Crystal record: Fe2GaN (P21)

The starting structure is that of FeSi (P2_13), with Si replaced by equal parts of Ga and N in one ordered arrangement.

The geometry is from PBEsol (VASP, 520 eV cutoff) under symmetry constraints. Values from the machine-learned potential PET-OMat-S follow a separate relaxation.

Computing times, on virtual CPUs of a shared server
Method | k-points | One run
PBEsol (VASP) | 9×8×9 | 4.2 min on 8 CPUs
PET-OMat-S | n/a | 2 s on 1 CPU
One run is the wall time to compute the 8-atom cell from scratch, at fixed geometry with those k-points, plus any analysis of its bands, orbitals and charges, which differs between methods.

The density of states is a broadened average over interpolated bands, and can be 20% or more from the value at the Fermi level itself. Bulk Fe2GaN was computed with parallel spins. At its relaxed geometry under PBEsol, one antiparallel start ends about 30 meV per magnetic atom higher, and no other order was tried.

The crystal is monoclinic (P21). Its primitive cell in POSCAR format:
Fe2GaN
1.0
4.3159 0 -0.799
0 4.6527 0
-0.8141 0 4.2847
N Fe Ga
2 4 2
Direct
0.5291 0.6867 0.1952
0.4709 0.1867 0.8048
0.5486 0.5144 0.5986
0.4514 0.0144 0.4014
0.2138 0.4253 0.9568
0.7862 0.9253 0.0432
0.9312 0.3736 0.3264
0.0688 0.8736 0.6736

Method | Formation energy (eV/atom) | Spin moment per atom (μB) | Volume per atom (Å³) | Density of states at E_F (states/eV per atom)
PBEsol | −0.034 | 0.47 | 10.38 | 0.63
PET-OMat-S | 0.082 | n/a | 11.03 | n/a

It has no band gap in PBEsol, and the states at the Fermi level are mainly Fe d.

At 0 K, PET-OMat-S finds almost no stiffness against one strain.